Orthorhombic YScPdZn from first principles

YScPdZn was derived from YScPdCu (Amm2) by replacing Cu by Zn.

Our DFT code relaxed the cell in r2SCAN, with our DFT code's soft PAW datasets, plane waves to 500 eV, Gaussian smearing of 0.1 eV. A copy was also relaxed with PBEsol (our DFT code).

Computing times, on virtual CPUs of a shared AMD EPYC server
Method | k-points | One run
r2SCAN (our DFT code) | 8×11×11 | 92 s on 1 CPU
PBEsol (our DFT code) | 8×11×11 | 45 s on 1 CPU
rMS-RPBEl (VASP) | 8×11×11 | not given
r2SCAN+SOC (our DFT code) | 8×11×11 | 79 s on 2 CPUs
HSE06 (our DFT code) | 7×9×9 | 65 s on 4 CPUs
One run is the wall time to compute the 4-atom cell from scratch, at fixed geometry with those k-points, plus any analysis of its bands, orbitals and charges, which differs between methods.

The plasma energy is the unscreened one, from the bands' slopes on the Fermi surface, which was sampled on a fine grid of its own, and not on the k-mesh. It is not the plasmon's energy, which is shifted by transitions between bands. Among metals that have been measured, Drude fits to optical data mostly come within 10% of such values for simple and noble metals. They are up to about 40% lower for transition metals and their compounds, and lower still for strongly correlated ones. The mean over directions is a root mean square. The product ρλ of resistivity and mean free path follows from the Fermi surface alone, which was sampled on a fine grid of its own, and not on the k-mesh. It assumes one mean free path λ for all electrons, and gives neither ρ nor λ by itself. The smaller it is, the less resistivity a thin film's or wire's surfaces add. As a guide to real films it is rough: among metals that have been measured, fits to resistivity against thickness match it for some, and are larger for most, at times tenfold. The mean over directions is a harmonic one.

Property | Method and value
Formation energy (eV/atom) | r2SCAN gives −0.610, PBEsol gives −0.573
Volume per atom (Å³) | r2SCAN gives 20.92, PBEsol gives 20.23
Drude plasma energy (mean over directions), in eV | r2SCAN gives 3.68, PBEsol gives 3.56
Resistivity times mean free path, ρλ (mean over directions), in 10⁻¹⁶ Ω m² | r2SCAN gives 13.8, PBEsol gives 13.6

It has no band gap in r2SCAN. It has none in HSE06 either.

At 0 K, the machine-learned potential PET-OMat-S finds no imaginary vibration in a supercell of 32 atoms.

data_YScPdZn
_symmetry_space_group_name_H-M 'Amm2'
_symmetry_Int_Tables_number 38
_cell_length_a 4.444
_cell_length_b 3.621
_cell_length_c 10.399
_cell_angle_alpha 90
_cell_angle_beta 90
_cell_angle_gamma 90
loop_
_atom_site_label
_atom_site_fract_x
_atom_site_fract_y
_atom_site_fract_z
Sc1 0.5 0 0.2821
Zn1 0.5 0 0.5696
Y1 0 0 0.9972
Pd1 0 0 0.7211